Relaxed structures: BiTeCl

In BiTeCl, every Bi atom was replaced by Sb or La. Each began in the structure of BiTeCl, and the atoms and the lattice relaxed within its symmetry.

BiTeCl (P63mc), relaxed in rev-vdW-DF2 (VASP):
{"group": "P6_3mc", "cell": {"a": 4.266, "c": 12.564}, "sites": [["Bi", "2b", "1/3", "2/3", 0.1375], ["Cl", "2a", 0, 0, 0.0026], ["Te", "2b", "1/3", "2/3", 0.778]]}

BiTeCl (P63mc), relaxed in LDA (GPAW):
{"group": "P6_3mc", "cell": {"a": 4.195, "c": 12.054}, "sites": [["Bi", "2b", "1/3", "2/3", 0.137], ["Cl", "2a", 0, 0, 0.5], ["Te", "2b", "1/3", "2/3", 0.7811]]}

SbTeCl (P63mc), relaxed in rev-vdW-DF2 (VASP):
{"group": "P6_3mc", "cell": {"a": 4.157, "c": 12.5}, "sites": [["Cl", "2a", 0, 0, 0.0025], ["Sb", "2b", "1/3", "2/3", 0.138], ["Te", "2b", "1/3", "2/3", 0.7776]]}

SbTeCl (P63mc), relaxed in LDA (GPAW):
{"group": "P6_3mc", "cell": {"a": 4.081, "c": 12.031}, "sites": [["Cl", "2a", 0, 0, 0.0003], ["Sb", "2b", "1/3", "2/3", 0.1377], ["Te", "2b", "1/3", "2/3", 0.7801]]}

LaTeCl (P63mc), relaxed in rev-vdW-DF2 (VASP):
{"group": "P6_3mc", "cell": {"a": 4.77, "c": 10.115}, "sites": [["Cl", "2a", 0, 0, 0.024], ["La", "2b", "1/3", "2/3", 0.1118], ["Te", "2b", "1/3", "2/3", 0.7824]]}
